Relaxed structures: Co2AlSi2

In Co2AlSi2, one Al atom in 6 was replaced by Ti, V or Ir. All runs used one cell of 30 atoms, in which the atoms and the lattice relaxed.

Ti substituting for Al in Co2AlSi2 (P-3m1), 1 in 6, relaxed in r2SCAN:
{"group": "P-31m", "cell": {"a": 6.769, "c": 9.182}, "sites": [["Al", "1b", 0, 0, 0.5], ["Al", "2c", "1/3", "2/3", 0], ["Al", "2d", "1/3", "2/3", 0.5], ["Co", "6k", 0, 0.3326, 0.5804], ["Co", "6k", 0, 0.3333, 0.0818], ["Si", "6k", 0, 0.3335, 0.8249], ["Si", "6k", 0, 0.3349, 0.3265], ["Ti", "1a", 0, 0, 0]]}

Ti substituting for Al in Co2AlSi2 (P-3m1), 1 in 6, relaxed in PBEsol:
{"group": "P-31m", "cell": {"a": 6.767, "c": 9.179}, "sites": [["Al", "1b", 0, 0, 0.5], ["Al", "2c", "1/3", "2/3", 0], ["Al", "2d", "1/3", "2/3", 0.5], ["Co", "6k", 0, 0.3326, 0.5804], ["Co", "6k", 0, 0.3331, 0.0817], ["Si", "6k", 0, 0.3327, 0.8251], ["Si", "6k", 0, 0.3351, 0.3267], ["Ti", "1a", 0, 0, 0]]}

Ti substituting for Al in Co2AlSi2 (P-3m1), 1 in 6, relaxed in HSE06:
{"group": "P-31m", "cell": {"a": 6.746, "c": 9.117}, "sites": [["Al", "1b", 0, 0, 0.5], ["Al", "2c", "1/3", "2/3", 0], ["Al", "2d", "1/3", "2/3", 0.5], ["Co", "6k", 0, 0.3321, 0.5799], ["Co", "6k", 0, 0.3326, 0.0809], ["Si", "6k", 0, 0.3339, 0.8247], ["Si", "6k", 0, 0.3356, 0.326], ["Ti", "1a", 0, 0, 0]]}

Ti substituting for Al in Co2AlSi2 (P-3m1), 1 in 6, relaxed in HSEsol:
{"group": "P-31m", "cell": {"a": 6.701, "c": 9.068}, "sites": [["Al", "1b", 0, 0, 0.5], ["Al", "2c", "1/3", "2/3", 0], ["Al", "2d", "1/3", "2/3", 0.5], ["Co", "6k", 0, 0.3321, 0.5797], ["Co", "6k", 0, 0.3324, 0.0807], ["Si", "6k", 0, 0.334, 0.8247], ["Si", "6k", 0, 0.3355, 0.3261], ["Ti", "1a", 0, 0, 0]]}

V substituting for Al in Co2AlSi2 (P-3m1), 1 in 6, relaxed in r2SCAN:
{"group": "P-31m", "cell": {"a": 6.744, "c": 9.181}, "sites": [["Al", "1b", 0, 0, 0.5], ["Al", "2c", "1/3", "2/3", 0], ["Al", "2d", "1/3", "2/3", 0.5], ["Co", "6k", 0, 0.3281, 0.0812], ["Co", "6k", 0, 0.3324, 0.581], ["Si", "6k", 0, 0.3326, 0.8254], ["Si", "6k", 0, 0.3361, 0.3264], ["V", "1a", 0, 0, 0]]}

V substituting for Al in Co2AlSi2 (P-3m1), 1 in 6, relaxed in PBEsol:
{"group": "P-31m", "cell": {"a": 6.745, "c": 9.176}, "sites": [["Al", "1b", 0, 0, 0.5], ["Al", "2c", "1/3", "2/3", 0], ["Al", "2d", "1/3", "2/3", 0.5], ["Co", "6k", 0, 0.328, 0.081], ["Co", "6k", 0, 0.3324, 0.5809], ["Si", "6k", 0, 0.3318, 0.8256], ["Si", "6k", 0, 0.3363, 0.3265], ["V", "1a", 0, 0, 0]]}

V substituting for Al in Co2AlSi2 (P-3m1), 1 in 6, relaxed in HSE06:
{"group": "P-31m", "cell": {"a": 6.717, "c": 9.123}, "sites": [["Al", "1b", 0, 0, 0.5], ["Al", "2c", "1/3", "2/3", 0], ["Al", "2d", "1/3", "2/3", 0.5], ["Co", "6k", 0, 0.3277, 0.0803], ["Co", "6k", 0, 0.3319, 0.5805], ["Si", "6k", 0, 0.3319, 0.8252], ["Si", "6k", 0, 0.3371, 0.326], ["V", "1a", 0, 0, 0]]}

V substituting for Al in Co2AlSi2 (P-3m1), 1 in 6, relaxed in HSEsol:
{"group": "P-31m", "cell": {"a": 6.674, "c": 9.073}, "sites": [["Al", "1b", 0, 0, 0.5], ["Al", "2c", "1/3", "2/3", 0], ["Al", "2d", "1/3", "2/3", 0.5], ["Co", "6k", 0, 0.3276, 0.0801], ["Co", "6k", 0, 0.332, 0.5804], ["Si", "6k", 0, 0.332, 0.8252], ["Si", "6k", 0, 0.3369, 0.3261], ["V", "1a", 0, 0, 0]]}

Ir substituting for Al in Co2AlSi2 (P-3m1), 1 in 6, relaxed in r2SCAN:
{"group": "P31m", "cell": {"a": 6.783, "c": 9.171}, "sites": [["Al", "1a", 0, 0, 0.4985], ["Al", "2b", "1/3", "2/3", 0.4997], ["Al", "2b", "1/3", "2/3", 0.9937], ["Co", "3c", 0, 0.3342, 0.5802], ["Co", "3c", 0, 0.357, 0.0807], ["Co", "3c", 0, 0.6657, 0.9155], ["Co", "3c", 0, 0.6682, 0.4185], ["Ir", "1a", 0, 0, 0.0325], ["Si", "3c", 0, 0.3213, 0.8263], ["Si", "3c", 0, 0.3409, 0.3265], ["Si", "3c", 0, 0.6641, 0.6727], ["Si", "3c", 0, 0.6862, 0.1731]]}

Ir substituting for Al in Co2AlSi2 (P-3m1), 1 in 6, relaxed in PBEsol:
{"group": "P31m", "cell": {"a": 6.783, "c": 9.166}, "sites": [["Al", "1a", 0, 0, 0.4981], ["Al", "2b", "1/3", "2/3", 0.4997], ["Al", "2b", "1/3", "2/3", 0.9923], ["Co", "3c", 0, 0.334, 0.58], ["Co", "3c", 0, 0.3579, 0.0801], ["Co", "3c", 0, 0.6672, 0.9158], ["Co", "3c", 0, 0.6682, 0.4188], ["Ir", "1a", 0, 0, 0.0361], ["Si", "3c", 0, 0.3205, 0.8265], ["Si", "3c", 0, 0.341, 0.3263], ["Si", "3c", 0, 0.6635, 0.6727], ["Si", "3c", 0, 0.6859, 0.1731]]}

Ir substituting for Al in Co2AlSi2 (P-3m1), 1 in 6, relaxed in HSE06:
{"group": "P31m", "cell": {"a": 6.769, "c": 9.1}, "sites": [["Al", "1a", 0, 0, 0.4984], ["Al", "2b", "1/3", "2/3", 0.4998], ["Al", "2b", "1/3", "2/3", 0.9962], ["Co", "3c", 0, 0.3353, 0.5807], ["Co", "3c", 0, 0.3581, 0.0817], ["Co", "3c", 0, 0.6596, 0.9151], ["Co", "3c", 0, 0.667, 0.4185], ["Ir", "1a", 0, 0, 0.0224], ["Si", "3c", 0, 0.3121, 0.8272], ["Si", "3c", 0, 0.3408, 0.3275], ["Si", "3c", 0, 0.6636, 0.6717], ["Si", "3c", 0, 0.693, 0.1726]]}

Ir substituting for Al in Co2AlSi2 (P-3m1), 1 in 6, relaxed in HSEsol:
{"group": "P31m", "cell": {"a": 6.723, "c": 9.049}, "sites": [["Al", "1a", 0, 0, 0.4984], ["Al", "2b", "1/3", "2/3", 0.4998], ["Al", "2b", "1/3", "2/3", 0.9959], ["Co", "3c", 0, 0.3351, 0.5803], ["Co", "3c", 0, 0.3575, 0.0813], ["Co", "3c", 0, 0.6604, 0.9155], ["Co", "3c", 0, 0.6671, 0.4188], ["Ir", "1a", 0, 0, 0.0237], ["Si", "3c", 0, 0.3131, 0.8272], ["Si", "3c", 0, 0.3407, 0.3272], ["Si", "3c", 0, 0.6636, 0.6719], ["Si", "3c", 0, 0.6913, 0.1726]]}
